Orthorhombic Cu4ZnCdAl2Te8 from first principles

Cu4ZnCdAl2Te8 was modelled from Cu2ZnAlTe4 (I-42m) by replacing 50% of the Zn by Cd in an ordered pattern.

Structure relaxed by r2SCAN in the program VASP. Also run on that structure: the hybrid HSE06 (VASP). Relaxed separately: PBEsol (Quantum ESPRESSO) and the machine-learned potential PET-OMat-S.

Computing times, on virtual CPUs of a shared AMD EPYC server
Method | k-points | One run
r2SCAN (VASP) | 4×4×4 | not given
r2SCAN (GPAW) | 4×4×4 | 8 min on 8 CPUs
PBEsol (Quantum ESPRESSO) | 4×4×4 | not given
r2SCAN-L (VASP) | 4×4×4 | not given
HSE06 (VASP) | 4×4×4 | not given
MN12-SX (VASP) | 4×4×4 | not given
PET-OMat-S | n/a | under 1 s on 1 CPU
One run is the wall time to compute the 16-atom cell from scratch, at fixed geometry with those k-points, plus any analysis of its bands, orbitals and charges, which differs between methods. HSE06 (VASP) takes its exact exchange from every second k-point along each axis. MN12-SX (VASP) takes its exact exchange from every second k-point along each axis.

HSE06 tends to make a metal's bands too wide and its moments too large, so a GGA is often nearer to measurement. The density of states is a broadened average over interpolated bands, and can be 20% or more from the value at the Fermi level itself.

Property | Method and value
Formation energy (eV/atom) | r2SCAN gives −0.361, PBEsol gives −0.212, PET-OMat-S gives −0.299
Volume per atom (Å³) | r2SCAN gives 27.80, PBEsol gives 27.23, PET-OMat-S gives 28.40
Bulk modulus (GPa) | PET-OMat-S gives 48
Density of states within 0.4 eV of E_F (states/eV per atom) | r2SCAN gives 0.47, HSE06 gives 0.34, PBEsol gives 0.45

It has no band gap in r2SCAN, and the states at the Fermi level are mainly Te p and Cu d. It has none in HSE06 or MN12-SX either.

At 0 K, PET-OMat-S finds no imaginary vibration at the zone centre.

{"space_group": "Amm2 (No. 38)", "abc_angstrom": [8.533, 8.518, 12.241], "angles": [90, 90, 90], "sites": [["Al", "2a", 0, 0, 0.501], ["Al", "2b", 0.5, 0, 0.9992], ["Cu", "8f", 0.2541, 0.247, 0.2499], ["Cd", "2a", 0, 0, 0.9992], ["Zn", "2b", 0.5, 0, 0.5005], ["Te", "4d", 0, 0.2609, 0.1376], ["Te", "4e", 0.5, 0.2478, 0.1281], ["Te", "4c", 0.2629, 0, 0.8632], ["Te", "4c", 0.2494, 0, 0.3714]]}